Crystal record: Ga2In6Sb5PAs2 (Cm)

This crystal was modelled from GaAl3P3As (Pm; itself made from AlP by substitution) by replacing Al by In, then replacing 83.3% of the P by Sb in an ordered pattern.

How was it computed?
Structure relaxed by r2SCAN in the program VASP. Relaxed separately: PBEsol (VASP) and the machine-learned potential MACE-MPA-0+D3(BJ).

Computing times, on virtual CPUs of a shared Intel Xeon server
Method | k-points | One run
r2SCAN (VASP) | 5×5×4 | 4.3 min on 16 CPUs
PBEsol (VASP) | 5×5×4 | 3.5 min on 8 CPUs
OFR2 (VASP) | 5×5×4 | 4.6 min on 8 CPUs
HSE06 (VASP) | 3×3×2 | 15 min on 16 CPUs
MACE-MPA-0+D3(BJ) | n/a | under 1 s on 1 CPU
One run is the wall time to compute the 16-atom cell from scratch, at fixed geometry with those k-points, plus any analysis of its bands, orbitals and charges, which differs between methods.

The formation energy's elemental references include orthorhombic P.

Where are the atoms?
data_Ga2In6Sb5PAs2
_symmetry_space_group_name_H-M 'Cm'
_symmetry_Int_Tables_number 8
_cell_length_a 15.336
_cell_length_b 8.863
_cell_length_c 8.834
_cell_angle_alpha 90
_cell_angle_beta 125.13
_cell_angle_gamma 90
loop_
_atom_site_label
_atom_site_fract_x
_atom_site_fract_y
_atom_site_fract_z
In1 0.2413 0.2518 0.9909
In2 0.243 0.2643 0.4931
In3 0.0061 0 0.5171
In4 0.5104 0 0.5055
Sb1 0.3837 0.2502 0.883
Sb2 0.1213 0 0.3618
P1 0.6198 0 0.3589
Sb3 0.3757 0.2499 0.3754
Ga1 0.0035 0 0.9948
Ga2 0.51 0 0.0141
As1 0.1219 0 0.8835
As2 0.6198 0 0.8794

What is known of its stability?
At 0 K, MACE-MPA-0+D3(BJ) finds no imaginary vibration at the zone centre. Its r2SCAN energy of mixing from GaIn3P3As and GaIn3Sb3As in the Pm structure is +17 meV/atom.

What does the calculation predict?
Method | Formation energy (eV/atom) | Volume per atom (Å³) | Bulk modulus (GPa)
r2SCAN | −0.251 | 30.69 | n/a
PBEsol | −0.095 | 30.28 | n/a
MACE-MPA-0+D3(BJ) | −0.088 | 30.52 | 50

It has no band gap in r2SCAN.